Relaxed structures: ZnGaAlSe4

In ZnGaAlSe4, every Zn atom was replaced by Mg or Cd. Each began in the structure of ZnGaAlSe4, and the atoms and the lattice relaxed within its symmetry.

ZnGaAlSe4 (I-4), relaxed in PBEsol+D3 (GPAW):
{"group": "I-4", "cell": {"a": 5.439, "c": 10.811}, "sites": [["Al", "2b", 0, 0, 0.5], ["Ga", "2d", 0, 0.5, 0.75], ["Se", "8g", 0.2272, 0.2667, 0.3659], ["Zn", "2a", 0, 0, 0]]}

MgGaAlSe4 (I-4), relaxed in PBEsol+D3 (GPAW):
{"group": "I-4", "cell": {"a": 5.636, "c": 10.668}, "sites": [["Al", "2b", 0, 0, 0.5], ["Ga", "2d", 0, 0.5, 0.75], ["Mg", "2a", 0, 0, 0], ["Se", "8g", 0.224, 0.2509, 0.3632]]}

MgGaAlSe4 (I-4), relaxed in LDA (CP2K):
{"group": "I-4", "cell": {"a": 5.641, "c": 10.68}, "sites": [["Al", "2b", 0, 0, 0.5], ["Ga", "2d", 0, 0.5, 0.75], ["Mg", "2a", 0, 0, 0], ["Se", "8g", 0.224, 0.2477, 0.3627]]}

CdGaAlSe4 (I-4), relaxed in r2SCAN (our DFT code):
{"group": "I-4", "cell": {"a": 5.817, "c": 10.812}, "sites": [["Al", "2b", 0, 0, 0.5], ["Cd", "2a", 0, 0, 0], ["Ga", "2d", 0, 0.5, 0.75], ["Se", "8g", 0.2285, 0.2336, 0.3641]]}

CdGaAlSe4 (I-4), relaxed in PBEsol (VASP):
{"group": "I-4", "cell": {"a": 5.73, "c": 10.804}, "sites": [["Al", "2b", 0, 0, 0.5], ["Cd", "2a", 0, 0, 0], ["Ga", "2d", 0, 0.5, 0.75], ["Se", "8g", 0.2232, 0.2417, 0.3614]]}

CdGaAlSe4 (I-4), relaxed in PBEsol+D3 (GPAW):
{"group": "I-4", "cell": {"a": 5.648, "c": 10.73}, "sites": [["Al", "2b", 0, 0, 0.5], ["Cd", "2a", 0, 0, 0], ["Ga", "2d", 0, 0.5, 0.75], ["Se", "8g", 0.2187, 0.2482, 0.3604]]}

CdGaAlSe4 (I-4), relaxed in LDA (CP2K):
{"group": "I-4", "cell": {"a": 5.657, "c": 10.75}, "sites": [["Al", "2b", 0, 0, 0.5], ["Cd", "2a", 0, 0, 0], ["Ga", "2d", 0, 0.5, 0.75], ["Se", "8g", 0.2204, 0.2445, 0.3607]]}

CdGaAlSe4 (I-4), held on the lattice of ZnGaAlSe4, relaxed in r2SCAN (our DFT code):
{"group": "I-4", "cell": {"a": 5.568, "c": 10.935}, "sites": [["Al", "2b", 0, 0, 0.5], ["Cd", "2a", 0, 0, 0], ["Ga", "2d", 0, 0.5, 0.75], ["Se", "8g", 0.2189, 0.2446, 0.3612]]}

CdGaAlSe4 (I-4), held on the lattice of ZnGaAlSe4, relaxed in PBEsol (VASP):
{"group": "I-4", "cell": {"a": 5.506, "c": 10.885}, "sites": [["Al", "2b", 0, 0, 0.5], ["Cd", "2a", 0, 0, 0], ["Ga", "2d", 0, 0.5, 0.75], ["Se", "8g", 0.2136, 0.2521, 0.3587]]}

CdGaAlSe4 (I-4), held on the lattice of ZnGaAlSe4, relaxed in PBEsol+D3 (GPAW):
{"group": "I-4", "cell": {"a": 5.439, "c": 10.811}, "sites": [["Al", "2b", 0, 0, 0.5], ["Cd", "2a", 0, 0, 0], ["Ga", "2d", 0, 0.5, 0.75], ["Se", "8g", 0.2097, 0.2578, 0.3581]]}

CdGaAlSe4 (I-4), held on the lattice of ZnGaAlSe4, relaxed in LDA (CP2K):
{"group": "I-4", "cell": {"a": 5.449, "c": 10.807}, "sites": [["Al", "2b", 0, 0, 0.5], ["Cd", "2a", 0, 0, 0], ["Ga", "2d", 0, 0.5, 0.75], ["Se", "8g", 0.2115, 0.254, 0.3584]]}
